Relaxed structures: RhNi3Pd2

In RhNi3Pd2, a fraction x of the Ni atoms was replaced by Cu. Every composition used one cell of 12 atoms with 6 of these sites, and the atoms and the lattice relaxed.

RhNi3Pd2 (P4/mmm), spin-polarized, relaxed in PBEsol (VASP):
{"group": "P4/mmm", "cell": {"a": 2.636, "c": 10.75}, "sites": [["Ni", "1d", 0.5, 0.5, 0.5], ["Ni", "2h", 0.5, 0.5, 0.1624], ["Pd", "2g", 0, 0, 0.3326], ["Rh", "1a", 0, 0, 0]]}

RhCu3Pd2 (P4/mmm), spin-polarized, relaxed in PBEsol (VASP):
{"group": "P4/mmm", "cell": {"a": 2.687, "c": 10.71}, "sites": [["Cu", "1d", 0.5, 0.5, 0.5], ["Cu", "2h", 0.5, 0.5, 0.1648], ["Pd", "2g", 0, 0, 0.3325], ["Rh", "1a", 0, 0, 0]]}
